Relaxed structures: Al3PAsSb

In Al3PAsSb, one Al atom in 24 (site 6 of 6) was replaced by Ti, Zn or Ge. All runs used one cell of 48 atoms, in which the atoms and the lattice relaxed.

Al3PAsSb (P1), relaxed in r2SCAN:
48
Lattice="-2.3609 8.1621 6.6801 2.3544 8.1625 -6.6829 -8.2549 -2.0361 -6.6825" pbc="T T T"
As -5.9 6.126 -10.857
Al -6.971 8.166 -9.95
Al -6.969 4.085 -9.949
Al -3.661 6.125 -9.919
P -7.054 0.004 -7.525
P -7.055 4.085 -7.526
P -3.589 6.125 -7.546
P -7.057 8.167 -7.527
As 0.019 8.164 -7.458
P -3.591 10.206 -7.547
P -7.059 12.248 -7.527
Al -4.73 4.084 -6.834
Al -1.258 6.123 -6.823
Al -4.732 8.165 -6.835
Al -8.177 2.045 -6.697
Al -8.179 6.126 -6.698
Al -8.18 10.207 -6.698
Sb -4.75 0.004 -4.198
As -8.256 2.045 -4.175
Sb -4.752 4.085 -4.199
As -8.257 6.126 -4.176
Sb -1.141 6.122 -4.202
Sb -4.753 8.166 -4.199
As -8.259 10.207 -4.176
Sb -1.142 10.204 -4.202
Sb -4.755 12.247 -4.2
Al -9.327 4.085 -3.268
Al -9.329 8.166 -3.269
Al -6.017 2.044 -3.237
Al -2.352 4.082 -3.2
Al -6.018 6.125 -3.238
Al -2.354 8.163 -3.201
Al -6.02 10.206 -3.238
Al -2.356 12.244 -3.201
P -5.947 6.125 -0.864
P -5.949 10.206 -0.865
As -2.337 4.083 -0.776
As -2.339 8.164 -0.776
As -2.34 12.245 -0.777
Al -7.088 4.084 -0.153
Al -7.089 8.165 -0.154
Al -3.614 2.042 -0.141
Al -3.616 6.123 -0.141
Al -3.617 10.204 -0.142
Al -10.536 6.126 -0.016
Sb -3.498 6.122 2.48
Sb -3.5 10.203 2.479
Al -4.712 8.163 3.481

Al3PAsSb (P1), relaxed in PBEsol:
48
Lattice="-2.3573 8.1449 6.6647 2.3477 8.1454 -6.6687 -8.2377 -2.0298 -6.668" pbc="T T T"
As -5.891 6.115 -10.837
Al -6.957 4.078 -9.928
Al -3.655 6.114 -9.897
Al -6.96 8.151 -9.929
P -7.04 0.006 -7.509
P -7.042 4.079 -7.51
P -3.586 6.114 -7.527
P -7.045 8.151 -7.511
P -3.588 10.186 -7.528
P -7.047 12.224 -7.512
As 0.021 8.147 -7.433
Al -4.721 4.077 -6.823
Al -1.261 6.111 -6.813
Al -4.724 8.15 -6.824
Al -8.155 2.042 -6.684
Al -8.157 6.115 -6.685
Al -8.16 10.187 -6.686
Sb -4.739 0.005 -4.191
As -8.241 2.042 -4.169
Sb -4.741 4.078 -4.192
As -8.243 6.115 -4.17
Sb -1.14 6.11 -4.197
Sb -4.743 8.15 -4.193
As -8.246 10.187 -4.171
Sb -1.143 10.183 -4.198
Sb -4.746 12.223 -4.194
Al -9.31 4.078 -3.261
Al -9.312 8.151 -3.262
Al -6.005 2.041 -3.229
Al -2.348 4.073 -3.189
Al -6.007 6.114 -3.23
Al -2.35 8.146 -3.19
Al -6.009 10.186 -3.231
Al -2.352 12.219 -3.191
P -5.938 6.113 -0.86
P -5.941 10.186 -0.861
As -2.33 4.075 -0.765
As -2.332 8.147 -0.766
As -2.334 12.22 -0.767
Al -7.074 4.077 -0.156
Al -7.076 8.149 -0.157
Al -3.612 2.038 -0.145
Al -3.614 6.111 -0.146
Al -3.616 10.183 -0.147
Al -10.51 6.115 -0.018
Sb -3.493 6.11 2.47
Sb -3.495 10.182 2.469
Al -4.703 8.146 3.477

Al3PAsSb (P1), relaxed in r2SCAN+D3(BJ)-ATM:
48
Lattice="-2.352 8.1312 6.6555 2.3453 8.1317 -6.6584 -8.2242 -2.0282 -6.6583" pbc="T T T"
As -5.879 6.103 -10.819
Al -6.943 4.07 -9.913
Al -3.648 6.103 -9.883
Al -6.945 8.136 -9.914
P -7.029 0.004 -7.498
P -7.03 4.07 -7.498
P -3.577 6.102 -7.518
P -7.032 8.136 -7.499
P -3.578 10.168 -7.518
P -7.034 12.202 -7.5
As 0.02 8.133 -7.427
Al -4.713 4.069 -6.811
Al -1.254 6.1 -6.799
Al -4.714 8.135 -6.811
Al -8.146 2.037 -6.673
Al -8.148 6.103 -6.673
Al -8.149 10.169 -6.674
Sb -4.731 0.004 -4.184
As -8.226 2.037 -4.162
Sb -4.733 4.07 -4.185
As -8.228 6.103 -4.162
Sb -1.136 6.098 -4.188
Sb -4.735 8.135 -4.186
As -8.229 10.169 -4.163
Sb -1.138 10.164 -4.189
Sb -4.737 12.201 -4.186
Al -9.292 4.07 -3.256
Al -9.294 8.136 -3.257
Al -5.995 2.037 -3.225
Al -2.343 4.065 -3.186
Al -5.997 6.102 -3.226
Al -2.345 8.131 -3.187
Al -5.998 10.168 -3.227
Al -2.347 12.197 -3.187
P -5.925 6.102 -0.861
P -5.927 10.168 -0.861
As -2.327 4.067 -0.77
As -2.329 8.133 -0.771
As -2.33 12.199 -0.771
Al -7.061 4.069 -0.154
Al -7.063 8.135 -0.154
Al -3.601 2.034 -0.142
Al -3.603 6.1 -0.143
Al -3.605 10.166 -0.143
Al -10.496 6.103 -0.017
Sb -3.485 6.098 2.469
Sb -3.487 10.164 2.468
Al -4.694 8.131 3.47

Ti substituting for Al (site 6 of 6) in Al3PAsSb (P1), 1 in 24, spin-polarized, relaxed in r2SCAN:
48
Lattice="-2.3747 8.129 6.712 2.3705 8.13 -6.7146 -8.2696 -2.0292 -6.7009" pbc="T T T"
As -5.881 6.098 -10.909
Al -6.972 4.075 -9.99
Al -3.643 6.093 -9.969
Al -6.962 8.13 -9.999
P -7.063 0.006 -7.551
P -7.066 4.074 -7.556
P -3.586 6.097 -7.593
P -7.069 8.13 -7.568
P -3.587 10.166 -7.593
P -7.064 12.192 -7.552
As 0.039 8.13 -7.512
Al -4.736 4.067 -6.868
Al -1.244 6.088 -6.902
Al -4.741 8.131 -6.885
Al -8.189 2.041 -6.719
Al -8.171 6.102 -6.679
Al -8.191 10.16 -6.716
Sb -1.112 6.158 -4.284
Sb -4.779 8.128 -4.251
Sb -1.104 10.108 -4.289
Sb -4.752 0.004 -4.22
As -8.262 2.04 -4.19
Sb -4.76 4.082 -4.225
As -8.283 6.097 -4.16
As -8.283 10.166 -4.186
Sb -4.756 12.18 -4.223
Al -6.02 2.041 -3.254
Al -9.357 4.057 -3.265
Al -9.361 8.138 -3.266
Al -6.042 10.154 -3.254
Al -2.367 4.149 -3.21
Al -6.038 6.106 -3.24
Al -2.365 12.11 -3.208
Ti -2.379 8.137 -3.08
P -5.958 6.1 -0.86
P -5.964 10.163 -0.871
As -2.336 4.09 -0.788
As -2.338 12.17 -0.787
As -2.345 8.131 -0.599
Al -3.615 2.043 -0.191
Al -7.106 4.065 -0.149
Al -3.643 6.081 -0.082
Al -7.109 8.133 -0.147
Al -3.648 10.18 -0.086
Al -10.56 6.098 -0.01
Sb -3.531 6.048 2.535
Sb -3.534 10.21 2.532
Al -4.728 8.129 3.492

Ti substituting for Al (site 6 of 6) in Al3PAsSb (P1), 1 in 24, spin-polarized, relaxed in PBEsol:
48
Lattice="-2.3604 8.1025 6.6746 2.3482 8.111 -6.6892 -8.252 -2.0144 -6.6849" pbc="T T T"
As -5.897 6.092 -10.881
Al -6.992 4.08 -9.961
Al -6.972 8.114 -9.967
Al -3.661 6.085 -9.938
P -3.593 6.083 -7.569
P -3.596 10.145 -7.574
P -7.052 0.012 -7.536
P -7.052 4.063 -7.54
P -7.063 8.121 -7.549
As 0.026 8.106 -7.474
P -7.058 12.17 -7.542
Al -4.732 4.055 -6.866
Al -1.267 6.079 -6.877
Al -4.739 8.114 -6.898
Al -8.165 2.037 -6.708
Al -8.116 6.089 -6.669
Al -8.172 10.146 -6.71
Sb -4.711 8.12 -4.264
Sb -1.142 10.05 -4.282
Sb -4.745 0.008 -4.217
As -8.258 2.036 -4.191
Sb -4.752 4.07 -4.229
As -8.235 6.1 -4.163
Sb -1.178 6.208 -4.248
As -8.276 10.15 -4.194
Sb -4.751 12.155 -4.228
Al -6.018 2.038 -3.254
Al -9.321 4.065 -3.27
Al -9.34 8.12 -3.279
Al -6.034 10.129 -3.26
Al -2.367 4.138 -3.204
Al -5.997 6.102 -3.232
Al -2.372 12.08 -3.192
Ti -2.404 8.158 -3.002
P -5.941 6.088 -0.864
P -5.951 10.133 -0.888
As -2.322 4.067 -0.781
As -2.332 12.144 -0.77
As -2.308 8.092 -0.559
Al -3.613 2.031 -0.219
Al -7.086 4.059 -0.173
Al -7.093 8.113 -0.173
Al -3.639 6.048 -0.107
Al -3.647 10.147 -0.133
Al -10.524 6.087 -0.035
Sb -3.509 6.028 2.507
Sb -3.52 10.177 2.486
Al -4.714 8.104 3.465

Ti substituting for Al (site 6 of 6) in Al3PAsSb (P1), 1 in 24, spin-polarized, relaxed in r2SCAN+D3(BJ)-ATM:
48
Lattice="-2.3662 8.0957 6.688 2.3617 8.097 -6.6912 -8.2382 -2.0205 -6.6768" pbc="T T T"
As -5.858 6.074 -10.873
Al -6.946 4.06 -9.955
Al -6.935 8.098 -9.964
Al -3.629 6.068 -9.935
P -3.573 6.072 -7.567
P -3.574 10.125 -7.567
P -7.037 0.006 -7.524
P -7.04 4.058 -7.53
P -7.044 8.097 -7.542
As 0.041 8.096 -7.484
P -7.039 12.142 -7.525
Al -1.24 6.063 -6.881
Al -4.723 8.098 -6.864
Al -4.718 4.05 -6.846
Al -8.158 2.033 -6.695
Al -8.139 6.077 -6.654
Al -8.16 10.118 -6.692
Sb -1.11 6.139 -4.271
Sb -1.098 10.063 -4.278
Sb -4.733 0.004 -4.207
As -8.231 2.032 -4.177
Sb -4.741 4.066 -4.213
Sb -4.756 8.096 -4.239
As -8.254 10.126 -4.173
Sb -4.737 12.129 -4.211
As -8.252 6.073 -4.146
Al -9.322 4.041 -3.253
Al -9.326 8.106 -3.255
Al -5.998 2.033 -3.243
Al -2.358 4.138 -3.197
Al -6.015 6.083 -3.228
Al -6.02 10.111 -3.244
Al -2.356 12.053 -3.194
Ti -2.37 8.107 -3.058
P -5.935 6.075 -0.856
P -5.941 10.122 -0.868
As -2.326 4.074 -0.783
As -2.328 12.119 -0.781
As -2.335 8.098 -0.584
Al -3.602 2.034 -0.195
Al -7.079 4.049 -0.15
Al -3.63 6.055 -0.08
Al -7.083 8.1 -0.148
Al -3.636 10.138 -0.085
Al -10.52 6.073 -0.01
Sb -3.519 6.019 2.527
Sb -3.523 10.171 2.523
Al -4.709 8.095 3.481

Zn substituting for Al (site 6 of 6) in Al3PAsSb (P1), 1 in 24, relaxed in r2SCAN:
48
Lattice="-2.3616 8.0815 6.7134 2.3809 8.0852 -6.711 -8.2625 -2.0316 -6.6986" pbc="T T T"
As -5.873 6.054 -10.9
Al -6.974 4.042 -9.978
Al -3.642 6.048 -9.951
Al -6.965 8.08 -9.984
P -7.048 4.038 -7.551
P -3.569 6.055 -7.583
P -7.047 8.07 -7.558
P -3.563 10.095 -7.58
P -7.052 -0.007 -7.547
As 0.05 8.082 -7.488
P -7.035 12.113 -7.546
Al -4.722 4.034 -6.868
Al -4.729 8.075 -6.851
Al -1.241 6.056 -6.843
Al -8.175 2.019 -6.715
Al -8.193 6.056 -6.708
Al -8.164 10.086 -6.714
Sb -4.74 -0.008 -4.224
As -8.252 2.015 -4.189
Sb -4.742 4.048 -4.226
As -8.263 6.052 -4.178
Sb -1.136 6.121 -4.226
Sb -4.689 8.06 -4.225
Sb -1.121 10.036 -4.225
As -8.253 10.093 -4.186
Sb -4.723 12.096 -4.223
Al -9.336 4.029 -3.259
Al -9.335 8.076 -3.258
Al -6.024 2.018 -3.238
Al -2.364 4.096 -3.187
Al -6.03 6.082 -3.239
Al -6.014 10.066 -3.243
Al -2.342 12.072 -3.186
Zn -2.388 8.099 -3.128
P -5.935 6.056 -0.865
P -5.932 10.091 -0.869
As -2.329 4.049 -0.77
As -2.318 12.108 -0.768
As -2.319 8.077 -0.75
Al -7.088 4.032 -0.153
Al -7.086 8.074 -0.151
Al -3.617 2.023 -0.126
Al -3.605 6.079 -0.124
Al -3.601 10.079 -0.127
Al -10.541 6.049 0
Sb -3.503 6.033 2.502
Sb -3.502 10.13 2.499
Al -4.721 8.081 3.52

Zn substituting for Al (site 6 of 6) in Al3PAsSb (P1), 1 in 24, relaxed in PBEsol:
48
Lattice="-2.3594 8.061 6.699 2.369 8.0638 -6.699 -8.2423 -2.0204 -6.6872" pbc="T T T"
As -5.868 6.044 -10.884
Al -6.966 4.034 -9.962
Al -6.96 8.064 -9.968
Al -3.639 6.036 -9.933
P -3.567 6.045 -7.569
P -3.565 10.072 -7.567
P -7.037 -0.002 -7.535
P -7.036 4.033 -7.54
P -7.038 8.054 -7.548
As 0.045 8.062 -7.463
P -7.027 12.087 -7.534
Al -4.714 4.028 -6.861
Al -1.25 6.041 -6.831
Al -4.725 8.058 -6.843
Al -8.153 2.019 -6.706
Al -8.171 6.046 -6.698
Al -8.147 10.065 -6.705
Sb -4.725 -0.003 -4.222
As -8.237 2.015 -4.187
Sb -4.729 4.043 -4.224
As -8.246 6.042 -4.177
Sb -1.144 6.117 -4.22
Sb -4.669 8.048 -4.221
Sb -1.134 10.001 -4.22
As -8.241 10.073 -4.185
Sb -4.716 12.071 -4.221
Al -9.317 4.025 -3.253
Al -9.319 8.06 -3.254
Al -6.01 2.018 -3.233
Al -2.357 4.087 -3.177
Al -6.014 6.074 -3.236
Al -6.004 10.042 -3.242
Al -2.341 12.039 -3.177
Zn -2.384 8.073 -3.112
P -5.925 6.045 -0.865
P -5.924 10.07 -0.87
As -2.323 4.041 -0.759
As -2.317 12.079 -0.758
As -2.313 8.058 -0.746
Al -7.073 4.027 -0.158
Al -7.074 8.058 -0.159
Al -3.616 2.02 -0.129
Al -3.605 6.066 -0.129
Al -3.604 10.054 -0.133
Al -10.514 6.04 -0.003
Sb -3.499 6.018 2.492
Sb -3.502 10.105 2.488
Al -4.712 8.06 3.519

Zn substituting for Al (site 6 of 6) in Al3PAsSb (P1), 1 in 24, relaxed in r2SCAN+D3(BJ)-ATM:
48
Lattice="-2.3509 8.0472 6.6893 2.376 8.0523 -6.6866 -8.234 -2.0263 -6.6737" pbc="T T T"
As -5.848 6.028 -10.862
Al -6.946 4.026 -9.94
Al -3.626 6.021 -9.916
Al -6.936 8.046 -9.948
P -3.553 6.028 -7.555
P -3.546 10.051 -7.552
P -7.028 -0.01 -7.519
P -7.022 4.019 -7.523
P -7.02 8.034 -7.53
As 0.055 8.048 -7.458
P -7.006 12.06 -7.517
Al -4.703 4.016 -6.844
Al -1.235 6.032 -6.82
Al -4.708 8.04 -6.828
Al -8.145 2.008 -6.69
Al -8.161 6.029 -6.683
Al -8.13 10.042 -6.688
Sb -4.721 -0.01 -4.21
As -8.222 2.005 -4.175
Sb -4.723 4.03 -4.211
As -8.235 6.024 -4.164
Sb -1.127 6.095 -4.212
Sb -4.669 8.023 -4.212
As -8.221 10.049 -4.172
Sb -1.111 9.986 -4.21
Sb -4.7 12.041 -4.208
Al -6.002 2.008 -3.226
Al -9.303 4.009 -3.246
Al -2.356 4.081 -3.172
Al -6.01 6.056 -3.227
Al -9.3 8.04 -3.245
Al -5.99 10.023 -3.23
Al -2.329 12.017 -3.172
Zn -2.38 8.064 -3.112
P -5.913 6.028 -0.86
P -5.907 10.047 -0.864
As -2.318 4.032 -0.763
As -2.303 12.056 -0.761
As -2.306 8.041 -0.743
Al -7.062 4.013 -0.153
Al -7.059 8.038 -0.15
Al -3.604 2.013 -0.127
Al -3.592 6.052 -0.124
Al -3.586 10.036 -0.127
Al -10.501 6.021 0.001
Sb -3.49 6.003 2.492
Sb -3.487 10.088 2.489
Al -4.7 8.045 3.509

Ge substituting for Al (site 6 of 6) in Al3PAsSb (P1), 1 in 24, relaxed in r2SCAN:
48
Lattice="-2.3615 8.1491 6.6806 2.3404 8.1412 -6.6784 -8.2494 -2.0265 -6.6881" pbc="T T T"
As -5.905 6.113 -10.865
Al -6.944 4.085 -9.93
Al -3.672 6.121 -9.919
Al -6.96 8.131 -9.927
P -3.608 10.189 -7.55
P -7.053 0.006 -7.526
P -7.06 4.075 -7.519
P -3.6 6.114 -7.547
As 0.013 8.144 -7.458
P -7.06 8.154 -7.511
P -7.068 12.228 -7.525
Al -4.723 8.153 -6.862
Al -4.735 4.079 -6.841
Al -1.282 6.129 -6.836
Al -8.177 2.034 -6.695
Al -8.161 6.116 -6.702
Al -8.181 10.198 -6.695
Sb -4.745 0.013 -4.207
As -8.268 2.035 -4.181
Sb -4.761 4.075 -4.209
As -8.247 6.126 -4.185
Sb -1.133 6.077 -4.2
Sb -4.78 8.166 -4.214
As -8.258 10.189 -4.179
Sb -1.147 10.206 -4.201
Sb -4.764 12.239 -4.211
Al -9.306 4.084 -3.266
Al -9.317 8.155 -3.262
Al -6.029 2.037 -3.242
Al -2.381 4.045 -3.182
Al -6.018 6.101 -3.225
Ge -2.359 8.139 -3.233
Al -6.026 10.221 -3.22
Al -2.386 12.24 -3.181
P -5.951 6.119 -0.861
P -5.958 10.193 -0.858
As -2.344 4.062 -0.759
As -2.347 8.153 -0.778
As -2.349 12.236 -0.758
Al -3.633 2.015 -0.161
Al -7.087 4.082 -0.166
Al -7.093 8.154 -0.158
Al -3.638 10.205 -0.151
Al -3.632 6.095 -0.146
Al -10.528 6.121 -0.023
Sb -3.478 6.115 2.471
Sb -3.487 10.188 2.469
Al -4.711 8.151 3.475

Ge substituting for Al (site 6 of 6) in Al3PAsSb (P1), 1 in 24, relaxed in PBEsol:
48
Lattice="-2.3558 8.142 6.6578 2.3455 8.1421 -6.6615 -8.2369 -2.0288 -6.663" pbc="T T T"
As -5.893 6.112 -10.831
Al -6.923 4.084 -9.89
Al -3.66 6.114 -9.886
Al -6.926 8.133 -9.883
P -7.044 0.005 -7.495
P -7.049 4.071 -7.489
P -3.592 6.106 -7.521
P -7.039 8.152 -7.476
P -3.595 10.185 -7.522
P -7.051 12.224 -7.5
As 0.025 8.145 -7.423
Al -4.702 8.146 -6.85
Al -4.724 4.075 -6.832
Al -1.28 6.129 -6.826
Al -8.154 2.031 -6.674
Al -8.139 6.111 -6.686
Al -8.153 10.195 -6.678
Sb -4.737 0.003 -4.195
As -8.258 2.034 -4.166
Sb -4.754 4.059 -4.203
As -8.235 6.126 -4.178
Sb -1.134 6.07 -4.186
Sb -4.759 8.147 -4.196
As -8.241 10.182 -4.168
Sb -1.13 10.216 -4.184
Sb -4.745 12.227 -4.205
Al -6.021 2.025 -3.227
Al -2.381 4.036 -3.165
Al -9.283 4.084 -3.247
Al -6.006 6.083 -3.213
Ge -2.34 8.146 -3.238
Al -9.295 8.151 -3.244
Al -6.008 10.213 -3.207
Al -2.373 12.254 -3.166
P -5.948 6.11 -0.855
P -5.949 10.182 -0.851
As -2.343 8.144 -0.796
As -2.333 4.057 -0.743
As -2.333 12.232 -0.743
Al -3.629 2.017 -0.165
Al -7.077 4.075 -0.175
Al -3.634 6.088 -0.164
Al -7.081 8.145 -0.166
Al -3.634 10.2 -0.164
Al -10.504 6.114 -0.022
Sb -3.464 6.119 2.453
Sb -3.472 10.179 2.453
Al -4.702 8.146 3.469

Ge substituting for Al (site 6 of 6) in Al3PAsSb (P1), 1 in 24, relaxed in r2SCAN+D3(BJ)-ATM:
48
Lattice="-2.3523 8.1182 6.6558 2.3315 8.1103 -6.6536 -8.218 -2.0189 -6.6634" pbc="T T T"
As -5.884 6.09 -10.827
Al -6.917 4.069 -9.893
Al -3.659 6.098 -9.882
Al -6.932 8.101 -9.889
P -7.028 0.006 -7.497
P -7.035 4.059 -7.49
P -3.587 6.09 -7.518
P -7.034 8.123 -7.483
P -3.594 10.15 -7.521
P -7.042 12.181 -7.497
As 0.015 8.113 -7.427
Al -4.717 4.063 -6.817
Al -1.278 6.105 -6.812
Al -4.705 8.122 -6.837
Al -8.145 2.026 -6.671
Al -8.13 6.092 -6.678
Al -8.149 10.159 -6.671
Sb -4.726 0.013 -4.193
As -8.238 2.028 -4.167
Sb -4.742 4.059 -4.195
As -8.217 6.103 -4.172
Sb -1.128 6.052 -4.186
Sb -4.761 8.135 -4.199
As -8.227 10.151 -4.166
Sb -1.142 10.168 -4.186
Sb -4.744 12.193 -4.197
Al -9.269 4.069 -3.253
Al -6.007 2.029 -3.23
Al -2.372 4.028 -3.167
Al -5.996 6.078 -3.213
Al -9.28 8.124 -3.249
Ge -2.349 8.108 -3.22
Al -6.004 10.182 -3.208
Al -2.376 12.195 -3.166
P -5.928 6.096 -0.857
P -5.936 10.154 -0.853
As -2.333 4.046 -0.752
As -2.337 8.121 -0.774
As -2.338 12.19 -0.751
Al -3.619 2.007 -0.162
Al -7.06 4.066 -0.167
Al -7.066 8.123 -0.159
Al -3.625 10.166 -0.153
Al -3.619 6.072 -0.148
Al -10.487 6.097 -0.023
Sb -3.464 6.092 2.46
Sb -3.472 10.149 2.458
Al -4.692 8.12 3.464
